Computed properties of V3Rh2 (I4/mmm)

The starting structure is a calculated one from the Open Quantum Materials Database.

The geometry is from r2SCAN (our DFT code, 500 eV cutoff) under symmetry constraints. Single-point runs followed with the hybrid HSE06 (our DFT code). Values from PBEsol (our DFT code) and the machine-learned potential PET-MAD-S 1.6 follow a separate relaxation.

Computing times, on virtual CPUs of a shared Intel Xeon server
Method | k-points | One run
r2SCAN (our DFT code) | 14×14×14 | 2 min on 2 CPUs
r2SCAN (VASP) | 14×14×14 | not given
PBEsol (our DFT code) | 14×14×14 | 90 s on 2 CPUs
r2SCAN (our DFT code, second run) | 14×14×14 | 58 s on 2 CPUs
HSE06 (our DFT code) | 13×13×13 | 84 s on 16 CPUs
HISS (our DFT code) | 13×13×13 | 94 s on 16 CPUs
PET-MAD-S 1.6 | n/a | under 1 s on 1 CPU
One run is the wall time to compute the 5-atom cell from scratch, at fixed geometry with those k-points, plus any analysis of its bands, orbitals and charges, which differs between methods.

HSE06 tends to make a metal's bands too wide and its moments too large, so a GGA is often nearer to measurement. The density of states is a broadened average over interpolated bands, and can be 20% or more from the value at the Fermi level itself.

Formation energy (eV/atom): r2SCAN gives −0.302, PBEsol gives −0.260, PET-MAD-S 1.6 gives −0.363
Volume per atom (Å³): r2SCAN gives 13.49, PBEsol gives 13.22, PET-MAD-S 1.6 gives 13.50
Bulk modulus (GPa): PBEsol gives 222, PET-MAD-S 1.6 gives 190
Density of states at E_F (states/eV per atom): r2SCAN gives 1.10, HSE06 gives 0.76, PBEsol gives 1.13
Shear modulus (GPa): PBEsol gives 73, PET-MAD-S 1.6 gives 70
Debye temperature from elasticity (K): PBEsol gives 404, PET-MAD-S 1.6 gives 396
Highest phonon at Γ (cm⁻¹): PBEsol gives 324, PET-MAD-S 1.6 gives 319

It has no band gap in r2SCAN, and the states at the Fermi level are mainly V d and Rh d. It has none in HSE06 or HISS either.

At 0 K, PBEsol finds no imaginary vibration at the zone centre.

The crystal is tetragonal (I4/mmm). Its primitive cell in POSCAR format:
V3Rh2
1.0
0 -2.9427 0
-2.9427 0 0
1.4714 -1.4714 -7.7885
V Rh
3 2
Direct
0 0 0
0.4041 0.5959 0.1919
0.5959 0.4041 0.8081
0.186 0.814 0.6279
0.814 0.186 0.3721